Relaxed structures: Co4AsSb3

In Co4AsSb3, one As atom in 4 was replaced by P, Sn or Bi. All runs used one cell of 32 atoms, in which the atoms and the lattice relaxed.

Co4AsSb3 (Pmm2), relaxed in r2SCAN:
{"group": "Pmm2", "cell": {"a": 3.768, "b": 5.126, "c": 6.538}, "sites": [["As", "1d", 0.5, 0.5, 0.1573], ["Co", "2g", 0, 0.2604, 0.9995], ["Co", "2h", 0.5, 0.2546, 0.4767], ["Sb", "1a", 0, 0, 0.3216], ["Sb", "1b", 0, 0.5, 0.656], ["Sb", "1c", 0.5, 0, 0.8227]]}

P substituting for As in Co4AsSb3 (Pmm2), 1 in 4, relaxed in r2SCAN:
{"group": "Fmm2", "cell": {"a": 10.271, "b": 15.024, "c": 13.01}, "sites": [["As", "4a", 0, 0, 0.4547], ["As", "8c", 0, 0.2476, 0.9545], ["Co", "8d", 0.1197, 0, 0.0987], ["Co", "8d", 0.1225, 0, 0.6168], ["Co", "16e", 0.1183, 0.1171, 0.8803], ["Co", "16e", 0.1191, 0.1265, 0.3723], ["Co", "16e", 0.1229, 0.249, 0.1154], ["P", "4a", 0, 0, 0.9508], ["Sb", "8b", 0.25, 0.25, 0.2884], ["Sb", "8c", 0, 0.1223, 0.1994], ["Sb", "8c", 0, 0.1259, 0.7067], ["Sb", "8d", 0.2452, 0, 0.2846], ["Sb", "16e", 0.2438, 0.1259, 0.5362]]}

P substituting for As in Co4AsSb3 (Pmm2), 1 in 4, relaxed in PBEsol:
{"group": "Fmm2", "cell": {"a": 10.209, "b": 14.94, "c": 12.916}, "sites": [["As", "4a", 0, 0, 0.4541], ["As", "8c", 0, 0.2476, 0.954], ["Co", "8d", 0.12, 0, 0.0969], ["Co", "8d", 0.1221, 0, 0.6168], ["Co", "16e", 0.1187, 0.1168, 0.8808], ["Co", "16e", 0.1188, 0.1264, 0.3722], ["Co", "16e", 0.1226, 0.2488, 0.1158], ["P", "4a", 0, 0, 0.9494], ["Sb", "8b", 0.25, 0.25, 0.289], ["Sb", "8c", 0, 0.1217, 0.1992], ["Sb", "8c", 0, 0.126, 0.7072], ["Sb", "8d", 0.2451, 0, 0.2843], ["Sb", "16e", 0.2431, 0.1263, 0.5366]]}

Sn substituting for As in Co4AsSb3 (Pmm2), 1 in 4, relaxed in r2SCAN:
{"group": "Fmm2", "cell": {"a": 10.279, "b": 15.154, "c": 13.115}, "sites": [["As", "4a", 0, 0, 0.4525], ["As", "8c", 0, 0.2478, 0.4523], ["Co", "8d", 0.1223, 0, 0.6117], ["Co", "8d", 0.1273, 0, 0.1261], ["Co", "16e", 0.1203, 0.1242, 0.3758], ["Co", "16e", 0.1216, 0.1327, 0.8711], ["Co", "16e", 0.1224, 0.2489, 0.6114], ["Sb", "8b", 0.25, 0.25, 0.2827], ["Sb", "8c", 0, 0.1247, 0.7012], ["Sb", "8c", 0, 0.1263, 0.2042], ["Sb", "8d", 0.2427, 0, 0.7903], ["Sb", "16e", 0.2454, 0.1239, 0.0358], ["Sn", "4a", 0, 0, 0.955]]}

Sn substituting for As in Co4AsSb3 (Pmm2), 1 in 4, relaxed in PBEsol:
{"group": "Fmm2", "cell": {"a": 10.214, "b": 15.06, "c": 13.035}, "sites": [["As", "4a", 0, 0, 0.4521], ["As", "8c", 0, 0.248, 0.452], ["Co", "8d", 0.1222, 0, 0.6116], ["Co", "8d", 0.1271, 0, 0.1263], ["Co", "16e", 0.1203, 0.1244, 0.376], ["Co", "16e", 0.1218, 0.1329, 0.8711], ["Co", "16e", 0.1223, 0.2488, 0.611], ["Sb", "8b", 0.25, 0.25, 0.2824], ["Sb", "8c", 0, 0.1246, 0.7015], ["Sb", "8c", 0, 0.1265, 0.2044], ["Sb", "8d", 0.2434, 0, 0.7904], ["Sb", "16e", 0.2456, 0.1238, 0.0359], ["Sn", "4a", 0, 0, 0.9547]]}

Bi substituting for As in Co4AsSb3 (Pmm2), 1 in 4, relaxed in r2SCAN:
{"group": "Fmm2", "cell": {"a": 10.298, "b": 15.181, "c": 13.167}, "sites": [["As", "4a", 0, 0, 0.4532], ["As", "8c", 0, 0.2477, 0.4519], ["Bi", "4a", 0, 0, 0.955], ["Co", "8d", 0.1219, 0, 0.6126], ["Co", "8d", 0.1287, 0, 0.1265], ["Co", "16e", 0.12, 0.1238, 0.3758], ["Co", "16e", 0.1218, 0.2496, 0.1113], ["Co", "16e", 0.1232, 0.1337, 0.8705], ["Sb", "8b", 0.25, 0.25, 0.2819], ["Sb", "8c", 0, 0.1256, 0.7012], ["Sb", "8c", 0, 0.1257, 0.2048], ["Sb", "8d", 0.245, 0, 0.7894], ["Sb", "16e", 0.2489, 0.1248, 0.0362]]}

Bi substituting for As in Co4AsSb3 (Pmm2), 1 in 4, relaxed in PBEsol:
{"group": "Fmm2", "cell": {"a": 10.23, "b": 15.086, "c": 13.085}, "sites": [["As", "4a", 0, 0, 0.4528], ["As", "8c", 0, 0.2476, 0.4517], ["Bi", "4a", 0, 0, 0.9549], ["Co", "8d", 0.1219, 0, 0.6125], ["Co", "8d", 0.1285, 0, 0.1269], ["Co", "16e", 0.1202, 0.1239, 0.376], ["Co", "16e", 0.1217, 0.2497, 0.1108], ["Co", "16e", 0.1231, 0.1341, 0.8707], ["Sb", "8b", 0.25, 0.25, 0.2815], ["Sb", "8c", 0, 0.1255, 0.7014], ["Sb", "8c", 0, 0.1259, 0.205], ["Sb", "8d", 0.245, 0, 0.7897], ["Sb", "16e", 0.2488, 0.1246, 0.0363]]}
